Computed properties of Mn4PtNi5 (P4/mmm)

Mn4PtNi5 was built from Mn4FeNi5 (P4/mmm; itself made from NiMn by substitution) by replacing Fe by Pt.

Method
Structure relaxed by PBE in the program VASP. Also run on that structure: r2SCAN (GPAW). Relaxed separately: the machine-learned potential PET-OMat-S.

Computing times, on virtual CPUs of a shared server
Method | k-points | One run
PBE (VASP) | 11×11×2 | not given
r2SCAN (GPAW) | 11×11×2 | 20 min on 8 CPUs
PET-OMat-S | n/a | under 1 s on 1 CPU
One run is the wall time to compute the 10-atom cell from scratch, at fixed geometry with those k-points, plus any analysis of its bands, orbitals and charges, which differs between methods.

The density of states is a broadened average over interpolated bands, and can be 20% or more from the value at the Fermi level itself. The formation energy's elemental references include antiferromagnetic fcc Mn. The spins were started parallel, and another order may lie lower.

Structure
The crystal is tetragonal (P4/mmm). Its primitive cell in POSCAR format:
Mn4PtNi5
1.0
2.9693 0 0
0 2.9693 0
0 0 14.1912
Mn Pt Ni
4 1 5
Direct
0 0 0.6995
0 0 0.8998
0 0 0.1002
0 0 0.3005
0 0 0.5
0.5 0.5 0.801
0.5 0.5 0
0.5 0.5 0.199
0.5 0.5 0.3883
0.5 0.5 0.6117

Properties
Formation energy (eV/atom): PBE gives −0.060, PET-OMat-S gives −0.068
Spin moment per atom (μB): PBE gives 1.71, r2SCAN gives 1.94
Volume per atom (Å³): PBE gives 12.51, PET-OMat-S gives 12.44
Density of states at E_F (states/eV per atom): PBE gives 0.84, r2SCAN gives 0.70

It has no band gap in PBE, and the states at the Fermi level are mainly Ni d and Mn d. Local-orbital PBE in the program CP2K has no result, as it didn't converge within the allowed steps.

Stability
At 0 K, PET-OMat-S finds almost no stiffness against one strain.